Relaxed structures: Sr3Au2Sn2

One point defect at a time was put into Sr3Au2Sn2: Sn vacancy; Au-on-Sn antisite. The perfect cell has 28 atoms. Its lattice was held, and the atoms relaxed.

A neutral Sn vacancy in Sr3Au2Sn2 (C2/m), 28-atom cell, relaxed in r2SCAN:
27
Lattice="-2.6477 4.7529 7.6344 -2.6477 -4.7529 7.6344 11.9192 0 -0.0453" pbc="T T T"
Au 3.521 0 0.544
Sr 8.814 0 2.593
Sn 5.369 0 2.654
Sn 9.731 -2.365 4.948
Sr 0.371 0 4.95
Sn 9.731 2.365 4.948
Sr 6.294 -2.311 4.958
Sr 6.294 2.311 4.958
Au -0.22 -2.347 7.035
Au -0.22 2.347 7.035
Au 5.731 0 7.189
Sr -2.613 0 7.615
Sr 3.341 -2.45 7.724
Sr 3.341 2.45 7.724
Au 6.888 -2.434 8.14
Au 1.025 0 8.094
Au 6.888 2.434 8.14
Sr 0.285 -2.332 10.174
Sn 2.868 0 10.243
Sr 0.285 2.332 10.174
Sn -3.117 -2.365 10.265
Sr 6.248 0 10.273
Sn -3.117 2.365 10.265
Sr -2.258 0 12.635
Sn 1.127 0 12.631
Au 3.056 0 14.661
Sr -5.283 0 15.253

A neutral Sn vacancy in Sr3Au2Sn2 (C2/m), 28-atom cell, relaxed in PBEsol:
27
Lattice="-2.6197 4.6746 7.5658 -2.6197 -4.6746 7.5658 11.8021 0 -0.0419" pbc="T T T"
Au 3.506 0 0.526
Sn 5.35 0 2.597
Sr 8.732 0 2.568
Sr 6.241 -2.261 4.924
Sn 9.634 -2.322 4.917
Sr 0.404 0 4.923
Sr 6.241 2.261 4.924
Sn 9.634 2.322 4.917
Au -0.227 -2.316 6.983
Au -0.227 2.316 6.983
Au 5.655 0 7.126
Sr 3.304 -2.38 7.621
Sr -2.588 0 7.557
Sr 3.304 2.38 7.621
Au 0.984 0 8.044
Au 6.83 -2.384 8.063
Au 6.83 2.384 8.063
Sr 0.276 -2.312 10.097
Sr 0.276 2.312 10.097
Sn -3.082 -2.33 10.172
Sn 2.837 0 10.15
Sr 6.179 0 10.177
Sn -3.082 2.33 10.172
Sr -2.225 0 12.518
Sn 1.118 0 12.529
Au 3.028 0 14.538
Sr -5.229 0 15.115

A neutral Au-on-Sn antisite in Sr3Au2Sn2 (C2/m), 28-atom cell, relaxed in r2SCAN:
28
Lattice="-2.6477 4.7529 7.6344 -2.6477 -4.7529 7.6344 11.9192 0 -0.0453" pbc="T T T"
Au 3.549 0 0.523
Sn 5.479 0 2.54
Sr 8.853 0 2.587
Sr 6.305 -2.323 4.95
Sr 6.305 2.323 4.95
Sn 9.744 -2.359 4.951
Sr 0.493 0 5.034
Au 3.846 0 4.971
Sn 9.744 2.359 4.951
Au -0.265 -2.367 7.082
Au 5.73 0 7.123
Au -0.265 2.367 7.082
Sr 3.285 -2.321 7.591
Sr -2.614 0 7.644
Sr 3.285 2.321 7.591
Au 6.897 -2.419 8.137
Au 6.897 2.419 8.137
Au 0.897 0 8.202
Sn 2.827 0 10.248
Sr 6.234 0 10.242
Sn -3.118 -2.381 10.281
Sr 0.292 -2.435 10.271
Sn -3.118 2.381 10.281
Sr 0.292 2.435 10.271
Sr -2.263 0 12.634
Sn 1.123 0 12.627
Au 3.032 0 14.669
Sr 6.622 0 15.199

A neutral Au-on-Sn antisite in Sr3Au2Sn2 (C2/m), 28-atom cell, relaxed in PBEsol:
28
Lattice="-2.6197 4.6746 7.5658 -2.6197 -4.6746 7.5658 11.8021 0 -0.0419" pbc="T T T"
Au 3.526 0 0.504
Sn 5.434 0 2.508
Sr 8.762 0 2.57
Sr 6.251 -2.282 4.92
Sn 9.646 -2.315 4.922
Au 3.84 0 4.916
Sr 6.251 2.282 4.92
Sn 9.646 2.315 4.922
Sr 0.512 0 4.987
Au -0.267 -2.328 7.024
Au -0.267 2.328 7.024
Au 5.659 0 7.069
Sr 3.255 -2.273 7.505
Sr 3.255 2.273 7.505
Sr -2.594 0 7.581
Au 6.833 -2.373 8.064
Au 0.888 0 8.128
Au 6.833 2.373 8.064
Sn 2.805 0 10.149
Sr 0.28 -2.4 10.182
Sn -3.082 -2.346 10.181
Sr 6.17 0 10.155
Sn -3.082 2.346 10.181
Sr 0.28 2.4 10.182
Sr -2.233 0 12.515
Sn 1.108 0 12.521
Au 2.993 0 14.557
Sr 6.556 0 15.065
